Relaxed structures: Ga3BP4

In Ga3BP4, every Ga atom was replaced by Al or In. Each began in the structure of Ga3BP4, and the atoms and the lattice relaxed within its symmetry.

Ga3BP4 (P-4m2), relaxed in TM (VASP):
{"group": "P-4m2", "cell": {"a": 3.649, "c": 10.626}, "sites": [["B", "1c", 0.5, 0.5, 0.5], ["Ga", "1b", 0.5, 0.5, 0], ["Ga", "2e", 0, 0, 0.2668], ["P", "2g", 0, 0.5, 0.1336], ["P", "2g", 0, 0.5, 0.5982]]}

Al3BP4 (P-4m2), relaxed in TM (VASP):
{"group": "P-4m2", "cell": {"a": 3.65, "c": 10.752}, "sites": [["Al", "1b", 0.5, 0.5, 0], ["Al", "2e", 0, 0, 0.2665], ["B", "1c", 0.5, 0.5, 0.5], ["P", "2g", 0, 0.5, 0.1334], ["P", "2g", 0, 0.5, 0.5983]]}

In3BP4 (P-4m2), relaxed in TM (VASP):
{"group": "P-4m2", "cell": {"a": 3.835, "c": 11.61}, "sites": [["B", "1c", 0.5, 0.5, 0.5], ["In", "1b", 0.5, 0.5, 0], ["In", "2e", 0, 0, 0.2748], ["P", "2g", 0, 0.5, 0.1376], ["P", "2g", 0, 0.5, 0.5854]]}

Al3BP4 (P-4m2), held on the lattice of Ga3BP4, relaxed in TM (VASP):
{"group": "P-4m2", "cell": {"a": 3.65, "c": 10.618}, "sites": [["Al", "1b", 0.5, 0.5, 0], ["Al", "2e", 0, 0, 0.2666], ["B", "1c", 0.5, 0.5, 0.5], ["P", "2g", 0, 0.5, 0.1334], ["P", "2g", 0, 0.5, 0.5982]]}
